Crystal record: SrCa3V2O8 (Amm2)

This crystal was modelled from Sr2VO4 (I4/mmm) by replacing 75% of the Sr by Ba in an ordered pattern, then replacing Ba by Ca.

Structure relaxed by r2SCAN in the program VASP. Relaxed separately: the machine-learned potential SevenNet-0.

Computing times, on virtual CPUs of a shared Intel Xeon server
Method | k-points | One run
r2SCAN (VASP) | 6×6×6 | not given
r2SCAN (GPAW) | 6×6×6 | 29 min on 8 CPUs
HSE06 (VASP) | 3×3×3 | not given
SevenNet-0 | n/a | under 1 s on 1 CPU
One run is the wall time to compute the 14-atom cell from scratch, at fixed geometry with those k-points, plus any analysis of its bands, orbitals and charges, which differs between methods.

A machine-learned potential finds that this structure, once disturbed, distorts and gains at least 13 meV per atom. r2SCAN tends to overstate a metal's moments. The density of states is a broadened average over interpolated bands, and can be 20% or more from the value at the Fermi level itself. Bulk SrCa3V2O8 was computed with parallel spins. At its relaxed geometry under PBEsol, one antiparallel start ends about 60 meV per magnetic atom higher, and no other order was tried. That test may not hold for r2SCAN, which finds much larger moments.

The crystal is orthorhombic (Amm2). Its primitive cell in fractional coordinates:
a, b, c = 5.293, 5.289, 6.662 Å; α, β, γ = 90°, 113.4°, 90°
O 0.7532 0.2519 0.0029
O 0.2497 0.7481 0.0029
O 0.7532 0.7481 0.0029
O 0.2497 0.2519 0.0029
O 0.8356 0 0.6711
O 0.336 0.5 0.6721
O 0.6649 0.5 0.3298
O 0.1582 0 0.3165
V 0.0005 0 0.001
V 0.5013 0.5 0.0026
Ca 0.647 0 0.294
Ca 0.1467 0.5 0.2934
Ca 0.8525 0.5 0.7049
Sr 0.3515 0 0.7031

Property | Method and value
Formation energy (eV/atom) | r2SCAN gives −3.085
Spin moment per atom (μB) | r2SCAN gives 0.14
Volume per atom (Å³) | r2SCAN gives 12.22, SevenNet-0 gives 12.75
Density of states within 0.4 eV of E_F (states/eV per atom) | r2SCAN gives 0.25

It has no band gap in r2SCAN, and the states at the Fermi level are mainly V d. PBEsol+DMFT in the program w2dynamics has no result, as its self-consistent loop didn't settle.

At 0 K, SevenNet-0 finds it unstable, with imaginary vibration at the zone centre (down to 101i cm⁻¹).